Relaxed structures from a DFT study of As on N's site in AlN (P63mc)

They can include metastable forms and reference structures, such as a clean host or a free molecule. Learned potentials proposed many of the starting structures, and made any amorphous part.

A periodic cell (Al32AsN31, charge +2, net moment 2 μB), relaxed in DD-RSH-CAM:
64
Lattice="7.7677 2.6908 -4.9791 -1.5535 8.0724 -4.9791 7.7677 2.6908 4.9791" pbc="T T T"
N 7.831 9.793 -8.041
N 4.649 9.872 -8.04
Al 6.226 8.992 -7.444
Al 7.776 4.481 -5.73
N 7.762 6.324 -5.631
N 3.12 8.963 -5.565
N 6.221 8.973 -5.559
N 9.336 8.956 -5.557
N 10.895 11.657 -5.557
N 4.666 6.277 -5.541
Al 4.653 4.491 -4.97
Al 0.021 7.17 -4.967
Al 3.114 7.173 -4.959
Al 6.207 7.181 -4.97
Al 9.313 7.167 -4.972
Al 4.669 9.831 -4.958
Al 7.779 9.818 -4.953
Al 10.876 9.867 -4.972
Al 12.433 12.571 -4.972
As 7.814 4.458 -3.233
N 1.551 4.473 -3.086
N 4.562 4.488 -3.061
N 10.973 4.47 -3.062
N 3.112 7.174 -3.064
N 9.313 7.186 -3.061
N 12.379 7.2 -3.068
N 6.164 7.261 -3.061
N 7.786 9.832 -3.073
N 4.672 9.876 -3.087
N 10.883 9.863 -3.077
N 13.938 9.9 -3.068
Al 3.04 3.572 -2.465
Al 1.606 6.225 -2.472
Al 4.651 6.285 -2.471
Al 10.863 6.259 -2.465
Al 3.181 8.954 -2.472
Al 6.196 9.038 -2.465
Al 9.359 8.995 -2.471
Al 12.417 8.977 -2.457
Al 10.873 11.618 -2.471
Al 9.656 3.398 -2.349
Al 5.865 3.456 -2.322
Al 7.71 6.65 -2.321
N 1.609 0.867 -0.666
N 13.941 6.263 -0.653
N 3.094 3.574 -0.569
N 4.657 6.282 -0.581
N 10.876 6.273 -0.58
N 6.221 8.99 -0.569
N 9.334 8.963 -0.586
N 6.188 3.59 -0.504
N 9.354 3.571 -0.503
N 7.754 6.302 -0.504
Al 3.124 1.782 0.012
Al 4.609 4.517 0.041
Al 7.773 4.483 0.031
Al 10.924 4.502 0.026
Al 6.161 7.207 0.041
Al 9.357 7.189 0.022
N 10.915 4.489 1.906
N 7.766 4.487 2.038
Al 9.415 3.535 2.411
Al 6.112 3.563 2.416
Al 7.74 6.382 2.416

A periodic cell (Al32AsN31, charge +1, net moment 1 μB), relaxed in DD-RSH-CAM:
64
Lattice="7.7677 2.6908 -4.9791 -1.5535 8.0724 -4.9791 7.7677 2.6908 4.9791" pbc="T T T"
N 7.833 9.798 -8.045
N 4.648 9.879 -8.042
Al 6.228 8.993 -7.449
N 7.759 6.338 -5.675
N 3.122 8.959 -5.564
N 6.22 8.979 -5.562
N 9.339 8.954 -5.557
N 10.898 11.656 -5.556
Al 7.778 4.483 -5.506
N 4.666 6.277 -5.542
Al 0.023 7.185 -4.978
Al 3.116 7.172 -4.959
Al 6.219 7.179 -4.982
Al 9.298 7.159 -4.981
Al 4.665 9.833 -4.95
Al 10.877 9.867 -4.972
Al 12.433 12.589 -4.98
Al 7.782 9.819 -4.946
As 7.813 4.457 -3.198
N 1.558 4.475 -3.086
N 4.57 4.485 -3.065
N 10.968 4.465 -3.065
N 3.115 7.173 -3.063
N 9.305 7.183 -3.063
N 12.377 7.202 -3.067
N 6.17 7.255 -3.066
N 7.782 9.829 -3.074
N 4.673 9.869 -3.085
N 10.879 9.866 -3.076
N 13.935 9.901 -3.068
Al 3.047 3.572 -2.466
Al 1.601 6.226 -2.473
Al 4.657 6.281 -2.477
Al 10.862 6.257 -2.469
Al 3.178 8.957 -2.472
Al 6.199 9.031 -2.466
Al 9.35 8.993 -2.472
Al 12.418 8.977 -2.459
Al 10.87 11.627 -2.472
Al 9.628 3.412 -2.332
Al 5.901 3.479 -2.309
Al 7.707 6.61 -2.312
N 1.62 0.861 -0.71
N 13.929 6.26 -0.694
N 3.089 3.573 -0.568
N 4.66 6.281 -0.583
N 10.872 6.271 -0.583
N 6.22 8.994 -0.568
N 9.339 8.964 -0.586
N 6.163 3.578 -0.485
N 9.377 3.557 -0.483
N 7.753 6.328 -0.489
Al 3.111 1.772 0.001
Al 4.605 4.511 0.048
Al 7.772 4.483 -0.009
Al 10.924 4.498 0.033
Al 6.165 7.212 0.047
Al 9.354 7.191 0.028
Al 12.43 7.172 -0.002
N 7.765 4.488 1.946
N 10.915 4.493 1.905
Al 6.148 3.58 2.408
Al 9.38 3.555 2.402
Al 7.743 6.343 2.408

A periodic cell (Al32AsN31), relaxed in DD-RSH-CAM:
64
Lattice="7.7677 2.6908 -4.9791 -1.5535 8.0724 -4.9791 7.7677 2.6908 4.9791" pbc="T T T"
N 4.607 9.807 -8.043
N 7.837 9.791 -8.044
Al 6.216 8.993 -7.458
N 7.761 6.338 -5.679
N 3.11 8.953 -5.556
N 6.219 8.979 -5.565
N 9.339 8.958 -5.559
N 10.895 11.653 -5.56
N 4.668 6.276 -5.542
Al 7.766 4.488 -5.393
Al 0.017 7.192 -4.97
Al 3.118 7.171 -4.951
Al 6.226 7.18 -4.977
Al 9.299 7.166 -4.967
Al 4.658 9.834 -4.952
Al 10.88 9.865 -4.971
Al 12.427 12.584 -4.967
Al 7.782 9.827 -4.949
N 1.561 4.472 -3.083
N 4.567 4.469 -3.066
As 7.775 4.482 -3.116
N 10.976 4.465 -3.065
N 3.128 7.165 -3.057
N 12.384 7.202 -3.071
N 6.182 7.267 -3.066
N 9.347 7.254 -3.064
N 7.779 9.845 -3.072
N 4.677 9.869 -3.083
N 10.879 9.866 -3.076
N 13.939 9.894 -3.071
Al 3.052 3.569 -2.463
Al 1.602 6.225 -2.472
Al 4.683 6.267 -2.481
Al 10.857 6.268 -2.479
Al 3.179 8.956 -2.472
Al 6.204 9.028 -2.463
Al 9.353 9.01 -2.47
Al 12.418 8.977 -2.465
Al 10.857 11.615 -2.47
Al 5.95 3.442 -2.356
Al 9.597 3.43 -2.354
Al 7.763 6.583 -2.356
N 1.604 0.87 -0.7
N 13.928 6.257 -0.7
N 3.083 3.572 -0.564
N 4.665 6.278 -0.584
N 10.87 6.273 -0.586
N 6.217 9 -0.564
N 9.339 8.978 -0.577
N 6.149 3.56 -0.493
N 9.382 3.554 -0.491
N 7.76 6.352 -0.493
Al 7.764 4.489 -0.059
Al 3.102 1.773 0.009
Al 4.613 4.499 0.037
Al 10.918 4.495 0.03
Al 6.179 7.212 0.037
Al 9.35 7.196 0.027
Al 12.432 7.166 0.002
N 7.759 4.492 1.9
N 10.9 4.489 1.907
Al 6.162 3.586 2.406
Al 9.351 3.572 2.406
Al 7.745 6.328 2.406

A periodic cell (Al32AsN31, charge -1, net moment 1 μB), relaxed in DD-RSH-CAM:
64
Lattice="7.7677 2.6908 -4.9791 -1.5535 8.0724 -4.9791 7.7677 2.6908 4.9791" pbc="T T T"
N 7.786 9.735 -8.103
N 4.613 9.805 -8.034
Al 6.214 8.984 -7.461
Al 8.213 11.405 -7.284
N 7.768 6.325 -5.663
N 4.688 6.264 -5.56
N 3.116 8.945 -5.571
N 6.22 8.974 -5.559
N 9.341 8.928 -5.515
N 10.922 11.667 -5.515
Al 7.778 4.481 -5.349
Al 3.137 7.16 -4.973
Al 6.235 7.174 -4.978
Al 9.309 7.151 -4.957
Al 10.874 9.869 -4.971
Al 12.445 12.583 -4.957
Al 4.65 9.825 -4.934
Al 7.788 9.83 -4.94
As 7.885 4.419 -3.062
N 1.57 4.506 -3.065
N 4.605 4.454 -3.07
N 10.999 4.538 -3.124
N 3.202 7.122 -3.11
N 6.214 7.242 -3.07
N 9.352 7.25 -3.055
N 12.394 7.206 -3.069
N 4.652 9.844 -3.065
N 7.77 9.839 -3.062
N 10.882 9.864 -3.073
N 13.94 9.883 -3.069
Al 3.062 3.591 -2.472
Al 4.712 6.251 -2.491
Al 10.864 6.274 -2.482
Al 6.191 9.009 -2.472
Al 9.35 9.005 -2.477
Al 12.426 8.973 -2.472
Al 10.86 11.62 -2.477
Al 5.993 3.444 -2.356
Al 1.61 6.327 -2.445
Al 7.783 6.545 -2.356
Al 3.094 8.899 -2.445
N 1.608 0.867 -0.711
N 13.943 6.258 -0.684
N 3.092 3.583 -0.585
N 4.669 6.276 -0.587
N 10.875 6.273 -0.58
N 6.213 8.988 -0.585
N 9.348 8.976 -0.591
N 6.147 3.555 -0.484
N 7.764 6.356 -0.484
N 9.36 3.567 -0.428
Al 3.111 1.785 -0.01
Al 4.614 4.495 0.039
Al 7.76 4.491 -0.042
Al 10.918 4.487 0.039
Al 6.183 7.213 0.039
Al 9.353 7.208 0.045
Al 12.442 7.16 0.001
Al 7.779 9.87 -0.01
N 7.748 4.498 1.912
N 10.901 4.499 1.917
Al 6.161 3.569 2.418
Al 9.343 3.577 2.394
Al 7.759 6.337 2.418

A periodic cell (Al32AsN31, charge -2), relaxed in DD-RSH-CAM:
64
Lattice="7.7677 2.6908 -4.9791 -1.5535 8.0724 -4.9791 7.7677 2.6908 4.9791" pbc="T T T"
N 7.734 9.701 -8.147
N 4.615 9.806 -8.024
Al 6.206 8.977 -7.462
Al 8.285 11.364 -7.273
N 7.768 6.32 -5.657
N 4.703 6.255 -5.582
N 3.114 8.942 -5.587
N 6.214 8.972 -5.554
N 9.336 8.899 -5.469
N 10.944 11.685 -5.468
Al 7.781 4.479 -5.339
Al 3.152 7.152 -4.995
Al 6.239 7.172 -4.978
Al 10.859 9.877 -4.979
Al 9.311 7.137 -4.948
Al 4.635 9.819 -4.918
Al 7.791 9.837 -4.943
Al 12.458 12.588 -4.948
N 11.003 4.599 -3.168
N 3.278 7.079 -3.167
N 4.626 4.439 -3.073
N 1.57 4.536 -3.056
N 6.238 7.231 -3.073
N 12.396 7.213 -3.072
N 4.626 9.829 -3.056
N 7.757 9.839 -3.061
N 10.881 9.865 -3.074
N 13.935 9.878 -3.072
As 7.924 4.396 -3.044
N 9.352 7.248 -3.046
Al 3.059 3.611 -2.483
Al 4.739 6.235 -2.499
Al 10.866 6.285 -2.483
Al 6.172 9.002 -2.483
Al 9.342 9.007 -2.49
Al 12.427 8.972 -2.482
Al 10.854 11.626 -2.491
Al 1.622 6.456 -2.417
Al 7.795 6.53 -2.35
Al 2.99 8.824 -2.417
Al 6.012 3.441 -2.35
N 1.606 0.868 -0.723
N 13.948 6.26 -0.677
N 3.093 3.59 -0.605
N 4.668 6.276 -0.591
N 10.874 6.28 -0.575
N 6.206 8.983 -0.605
N 9.35 8.98 -0.608
N 6.141 3.554 -0.476
N 7.762 6.361 -0.476
N 9.332 3.583 -0.385
Al 3.113 1.794 -0.024
Al 4.607 4.494 0.039
Al 7.748 4.498 -0.022
Al 10.914 4.482 0.035
Al 6.181 7.22 0.039
Al 12.446 7.158 0.001
Al 7.772 9.864 -0.024
Al 9.351 7.224 0.061
N 7.731 4.508 1.925
N 10.894 4.51 1.918
Al 6.15 3.554 2.423
Al 9.332 3.583 2.377
Al 7.766 6.354 2.423

A periodic cell (Al32AsN31, charge +4), relaxed in DD-RSH-CAM:
64
Lattice="7.7677 2.6908 -4.9791 -1.5535 8.0724 -4.9791 7.7677 2.6908 4.9791" pbc="T T T"
N 7.782 9.827 -8.052
N 4.683 9.897 -8.043
Al 6.218 8.987 -7.408
N 3.119 8.946 -5.584
N 10.899 11.635 -5.551
N 4.661 6.268 -5.507
N 6.218 8.933 -5.535
N 9.298 8.916 -5.539
N 7.761 6.091 -5.135
Al 4.693 4.485 -4.956
Al 3.103 7.172 -4.958
Al 9.351 7.152 -4.994
Al 4.651 9.818 -4.975
Al 7.755 9.812 -4.977
Al 10.837 9.851 -4.962
Al 12.427 12.582 -4.97
Al 6.159 7.176 -4.863
As 8.174 5.255 -3.48
N 4.64 4.498 -3.055
N 10.991 4.452 -3.07
N 3.072 7.155 -3.063
N 12.354 7.202 -3.072
N 7.777 9.817 -3.099
N 10.858 9.83 -3.07
N 4.632 9.896 -3.109
N 1.579 4.474 -3.042
N 9.202 6.939 -2.983
N 6.075 7.333 -2.976
N 13.907 9.897 -3.002
Al 3.092 3.558 -2.463
Al 1.566 6.239 -2.461
Al 3.179 8.926 -2.469
Al 9.326 9.013 -2.46
Al 6.147 9.103 -2.472
Al 10.893 11.625 -2.486
Al 9.615 3.436 -2.44
Al 5.972 3.49 -2.361
Al 10.91 6.207 -2.428
Al 4.607 6.292 -2.447
Al 12.394 8.96 -2.409
Al 7.506 6.832 -1.99
Al 0.028 1.716 -0.925
N 1.625 0.833 -0.704
N 13.965 6.261 -0.652
N 3.1 3.556 -0.566
N 9.325 3.58 -0.59
N 4.615 6.269 -0.562
N 10.911 6.265 -0.562
N 9.315 8.932 -0.601
N 6.214 8.977 -0.575
N 6.209 3.588 -0.543
N 7.717 6.323 -0.231
Al 3.132 1.756 -0.005
Al 7.768 4.409 0.007
Al 4.615 4.501 0.033
Al 10.926 4.484 0.004
Al 7.77 9.855 0.004
Al 9.451 7.208 0.053
Al 5.996 7.267 0.129
N 10.931 4.486 1.876
Al 7.735 6.332 1.854
N 7.768 4.459 2.051
Al 6.059 3.549 2.422
Al 9.475 3.51 2.4

A periodic cell (Al32AsN31, charge +3, net moment 3 μB), relaxed in DD-RSH-CAM:
64
Lattice="7.7677 2.6908 -4.9791 -1.5535 8.0724 -4.9791 7.7677 2.6908 4.9791" pbc="T T T"
N 7.799 9.836 -8.036
N 4.646 9.855 -8.041
Al 6.213 8.985 -7.434
N 7.765 6.322 -5.633
N 3.113 8.969 -5.558
N 6.217 8.966 -5.55
N 9.326 8.966 -5.56
N 10.881 11.661 -5.56
N 4.664 6.278 -5.54
Al 4.658 4.495 -4.973
Al 0.01 7.168 -4.971
Al 3.111 7.175 -4.958
Al 6.205 7.175 -4.973
Al 9.321 7.176 -4.974
Al 10.872 9.87 -4.969
Al 12.429 12.56 -4.974
Al 4.667 9.821 -4.949
Al 7.769 9.809 -4.939
As 7.785 4.478 -3.423
N 1.564 4.487 -3.082
N 4.621 4.481 -3.058
N 10.918 4.476 -3.057
N 3.114 7.173 -3.061
N 6.199 7.214 -3.058
N 9.326 7.197 -3.062
N 12.378 7.195 -3.067
N 7.782 9.827 -3.063
N 4.665 9.859 -3.082
N 10.885 9.862 -3.077
N 13.942 9.903 -3.067
Al 3.056 3.581 -2.462
Al 1.603 6.239 -2.469
Al 4.658 6.282 -2.461
Al 10.862 6.274 -2.455
Al 3.168 8.949 -2.47
Al 6.195 9.02 -2.462
Al 9.366 9.001 -2.466
Al 12.419 8.977 -2.456
Al 10.871 11.608 -2.466
Al 5.872 3.402 -2.292
Al 9.68 3.382 -2.282
Al 7.759 6.671 -2.292
Al 0 1.795 -0.873
N 1.593 0.876 -0.65
N 13.945 6.262 -0.654
N 3.1 3.581 -0.571
N 4.654 6.284 -0.577
N 10.881 6.28 -0.571
N 6.218 8.982 -0.571
N 9.326 8.967 -0.579
N 6.198 3.587 -0.496
N 9.339 3.579 -0.488
N 7.762 6.296 -0.495
Al 3.12 1.792 0.008
Al 4.61 4.521 0.042
Al 7.767 4.487 0.044
Al 10.926 4.514 0.04
Al 6.159 7.203 0.043
Al 9.365 7.195 0.03
N 10.918 4.495 1.916
N 7.765 4.488 2.054
Al 6.098 3.547 2.399
Al 9.426 3.529 2.398
Al 7.747 6.402 2.399
